Computed properties of ScAlGe (I4/mmm)

The starting structure is a calculated one from the Alexandria database (agm002046586).

We optimised the atoms and lattice with plane-wave r2SCAN in our DFT code, keeping the symmetry. For comparison we relaxed it with PBEsol (our DFT code).

Computing times, on virtual CPUs of a shared Intel Xeon server
Method | k-points | One run
r2SCAN (our DFT code) | 10×10×10 | 89 s on 1 CPU
PBEsol (our DFT code) | 10×10×10 | 55 s on 1 CPU
r2SCAN+rVV10 (VASP) | 10×10×10 | not given
HSE06 (our DFT code) | 8×8×8 | 1.7 min on 6 CPUs
One run is the wall time to compute the 6-atom cell from scratch, at fixed geometry with those k-points, plus any analysis of its bands, orbitals and charges, which differs between methods.

The plasma energy is the unscreened one, from the bands' slopes on the Fermi surface, which was sampled on a fine grid of its own, and not on the k-mesh. It is not the plasmon's energy, which is shifted by transitions between bands. Among metals that have been measured, Drude fits to optical data mostly come within 10% of such values for simple and noble metals. They are up to about 40% lower for transition metals and their compounds, and lower still for strongly correlated ones. The mean over directions is a root mean square. The resistivity is only the part that phonons cause in a perfect, ordered crystal, by the Boltzmann equation with harmonic phonons and no thermal expansion. In tests, half of 74 compounds measured 1.1 to 2 times r2SCAN's value, or 1.2 to 2.1 times PBEsol's, in part from their defects. A quarter measured more, carbides often several times as much, and a few about a third less than was computed. The mean over directions is the inverse of the mean conductivity, and is near a polycrystal's value.

Property | Method and value
Formation energy (eV/atom) | r2SCAN gives −0.649, PBEsol gives −0.645
Volume per atom (Å³) | r2SCAN gives 17.85, PBEsol gives 17.55
Resistivity from phonons at 300 K (mean over directions), in μΩ cm | r2SCAN gives 24.4, PBEsol gives 25.0
Drude plasma energy (mean over directions), in eV | r2SCAN gives 4.15, PBEsol gives 4.10

It has no band gap in r2SCAN. It has none in HSE06 either.

At 0 K, r2SCAN finds no imaginary vibration in a supercell of 384 atoms.

Tetragonal, I4/mmm (No. 139), with a = 3.950 Å, c = 13.730 Å
Al 4c (0, 1/2, 0)
Sc 4e (0, 0, 0.1611)
Ge 4e (0, 0, 0.3608)